Relaxed structures: Ge7SiC4

One point defect at a time was put into Ge7SiC4: C vacancy (site 1 of 4); C vacancy (site 4 of 4); Si-on-Ge antisite (site 3 of 7). The perfect cell has 36 atoms. Its lattice was held, and the atoms relaxed.

A neutral C vacancy (site 1 of 4) in Ge7SiC4 (P3m1), 36-atom cell, relaxed in r2SCAN:
{"group": "P31m", "cell": {"a": 5.953, "c": 17.691}, "sites": [["C", "1a", 0, 0, 0.1972], ["C", "1a", 0, 0, 0.2887], ["C", "1a", 0, 0, 0.6344], ["C", "2b", "1/3", "2/3", 0.2011], ["C", "2b", "1/3", "2/3", 0.2913], ["C", "2b", "1/3", "2/3", 0.6359], ["C", "2b", "1/3", "2/3", 0.9824], ["Ge", "1a", 0, 0, 0.9604], ["Ge", "2b", "1/3", "2/3", 0.8702], ["Ge", "3c", 0, 0.2571, 0.8126], ["Ge", "3c", 0, 0.333, 0.3294], ["Ge", "3c", 0, 0.3332, 0.6737], ["Ge", "3c", 0, 0.3333, 0.4661], ["Ge", "3c", 0, 0.3394, 0.1581], ["Ge", "3c", 0, 0.3631, 0.0193], ["Si", "1a", 0, 0, 0.529], ["Si", "2b", "1/3", "2/3", 0.5299]]}

A neutral C vacancy (site 1 of 4) in Ge7SiC4 (P3m1), 36-atom cell, relaxed in PBEsol:
{"group": "P31m", "cell": {"a": 5.869, "c": 17.955}, "sites": [["C", "1a", 0, 0, 0.1983], ["C", "1a", 0, 0, 0.2876], ["C", "1a", 0, 0, 0.6347], ["C", "2b", "1/3", "2/3", 0.2018], ["C", "2b", "1/3", "2/3", 0.2901], ["C", "2b", "1/3", "2/3", 0.6351], ["C", "2b", "1/3", "2/3", 0.9843], ["Ge", "1a", 0, 0, 0.9574], ["Ge", "2b", "1/3", "2/3", 0.8736], ["Ge", "3c", 0, 0.2583, 0.8117], ["Ge", "3c", 0, 0.3326, 0.328], ["Ge", "3c", 0, 0.3328, 0.4641], ["Ge", "3c", 0, 0.3344, 0.6733], ["Ge", "3c", 0, 0.3382, 0.1587], ["Ge", "3c", 0, 0.3594, 0.0207], ["Si", "1a", 0, 0, 0.5304], ["Si", "2b", "1/3", "2/3", 0.5305]]}

A neutral C vacancy (site 4 of 4) in Ge7SiC4 (P3m1), 36-atom cell, relaxed in r2SCAN (doubtful: the result may have an error that comes from the set-up or the analysis):
{"group": "P31m", "cell": {"a": 5.953, "c": 17.691}, "sites": [["C", "1a", 0, 0, 0.308], ["C", "1a", 0, 0, 0.6357], ["C", "1a", 0, 0, 0.99], ["C", "2b", "1/3", "2/3", 0.2038], ["C", "2b", "1/3", "2/3", 0.2912], ["C", "2b", "1/3", "2/3", 0.6399], ["C", "2b", "1/3", "2/3", 0.9855], ["Ge", "1a", 0, 0, 0.8791], ["Ge", "2b", "1/3", "2/3", 0.8748], ["Ge", "3c", 0, 0.3263, 0.3288], ["Ge", "3c", 0, 0.329, 0.8095], ["Ge", "3c", 0, 0.3308, 0.6728], ["Ge", "3c", 0, 0.3355, 0.1632], ["Ge", "3c", 0, 0.339, 0.0241], ["Ge", "3c", 0, 0.341, 0.468], ["Si", "1a", 0, 0, 0.5276], ["Si", "2b", "1/3", "2/3", 0.5331]]}

A neutral C vacancy (site 4 of 4) in Ge7SiC4 (P3m1), 36-atom cell, relaxed in PBEsol (doubtful: the result may have an error that comes from the set-up or the analysis):
{"group": "P31m", "cell": {"a": 5.869, "c": 17.955}, "sites": [["C", "1a", 0, 0, 0.3071], ["C", "1a", 0, 0, 0.6348], ["C", "1a", 0, 0, 0.9911], ["C", "2b", "1/3", "2/3", 0.2039], ["C", "2b", "1/3", "2/3", 0.2895], ["C", "2b", "1/3", "2/3", 0.64], ["C", "2b", "1/3", "2/3", 0.9869], ["Ge", "1a", 0, 0, 0.8819], ["Ge", "2b", "1/3", "2/3", 0.8775], ["Ge", "3c", 0, 0.3242, 0.1638], ["Ge", "3c", 0, 0.3282, 0.8081], ["Ge", "3c", 0, 0.3282, 0.3272], ["Ge", "3c", 0, 0.3303, 0.6721], ["Ge", "3c", 0, 0.3386, 0.0255], ["Ge", "3c", 0, 0.343, 0.466], ["Si", "1a", 0, 0, 0.5281], ["Si", "2b", "1/3", "2/3", 0.5347]]}

A neutral Si-on-Ge antisite (site 3 of 7) in Ge7SiC4 (P3m1), 36-atom cell, relaxed in r2SCAN:
{"group": "P31m", "cell": {"a": 5.953, "c": 17.691}, "sites": [["C", "3c", 0, 0.6663, 0.203], ["C", "3c", 0, 0.6667, 0.2941], ["C", "3c", 0, 0.6681, 0.9877], ["C", "3c", 0, 0.683, 0.6387], ["Ge", "1a", 0, 0, 0.0243], ["Ge", "1a", 0, 0, 0.1637], ["Ge", "1a", 0, 0, 0.3318], ["Ge", "1a", 0, 0, 0.4677], ["Ge", "1a", 0, 0, 0.8056], ["Ge", "2b", "1/3", "2/3", 0.0236], ["Ge", "2b", "1/3", "2/3", 0.1636], ["Ge", "2b", "1/3", "2/3", 0.3331], ["Ge", "2b", "1/3", "2/3", 0.4709], ["Ge", "2b", "1/3", "2/3", 0.6726], ["Ge", "2b", "1/3", "2/3", 0.8103], ["Ge", "3c", 0, 0.6707, 0.8752], ["Si", "1a", 0, 0, 0.6699], ["Si", "3c", 0, 0.6707, 0.531]]}

A neutral Si-on-Ge antisite (site 3 of 7) in Ge7SiC4 (P3m1), 36-atom cell, relaxed in PBEsol:
{"group": "P31m", "cell": {"a": 5.869, "c": 17.955}, "sites": [["C", "3c", 0, 0.6661, 0.2037], ["C", "3c", 0, 0.6665, 0.2926], ["C", "3c", 0, 0.6682, 0.9899], ["C", "3c", 0, 0.6828, 0.6378], ["Ge", "1a", 0, 0, 0.0262], ["Ge", "1a", 0, 0, 0.1636], ["Ge", "1a", 0, 0, 0.3303], ["Ge", "1a", 0, 0, 0.4648], ["Ge", "1a", 0, 0, 0.8038], ["Ge", "2b", "1/3", "2/3", 0.0252], ["Ge", "2b", "1/3", "2/3", 0.1634], ["Ge", "2b", "1/3", "2/3", 0.3318], ["Ge", "2b", "1/3", "2/3", 0.4683], ["Ge", "2b", "1/3", "2/3", 0.6715], ["Ge", "2b", "1/3", "2/3", 0.8089], ["Ge", "3c", 0, 0.6712, 0.8788], ["Si", "1a", 0, 0, 0.6681], ["Si", "3c", 0, 0.6716, 0.5323]]}
